Crystal record: Ca2Hf2SnCl5 (Immm)

Ca2Hf2SnCl5 was derived from Sr2Hf2SiCl5 (C2/m; itself made from La4SiI5 by substitution) by replacing Sr by Ca, then replacing Si by Sn.

PBEsol: plane-wave DFT (VASP), gave the structure
PET-OMat-S: machine-learned potential, relaxed for itself

Computing times, on virtual CPUs of a shared server
Method | k-points | One run
PBEsol (VASP) | 8×8×8 | 2.8 min on 8 CPUs
SCAN (VASP) | 8×8×8 | 4.3 min on 16 CPUs
PET-OMat-S | n/a | under 1 s on 1 CPU
One run is the wall time to compute the 10-atom cell from scratch, at fixed geometry with those k-points, plus any analysis of its bands, orbitals and charges, which differs between methods.

A machine-learned potential finds that this structure, once disturbed, distorts and gains at least 67 meV per atom. The density of states is a broadened average over interpolated bands, and can be 20% or more from the value at the Fermi level itself.

The crystal is orthorhombic, Immm (No. 71), with a = 4.036 Å, b = 7.183 Å, c = 15.997 Å. Its sites are Sn 2a (0, 0, 0); Cl 8l (0, 0.232, 0.3348), 2d (0, 1/2, 0); Ca 4i (0, 0, 0.1852); Hf 4h (0, 0.223, 1/2).

Formation energy (eV/atom): PBEsol gives −1.405, PET-OMat-S gives −1.450
Volume per atom (Å³): PBEsol gives 23.19, PET-OMat-S gives 24.42
Bulk modulus (GPa): PET-OMat-S gives 48
Density of states at E_F (states/eV per atom): PBEsol gives 0.32

It has no band gap in PBEsol, and the states at the Fermi level are mainly Hf d.

At 0 K, PET-OMat-S finds it unstable, with imaginary vibration in a supercell of 80 atoms (down to 52i cm⁻¹).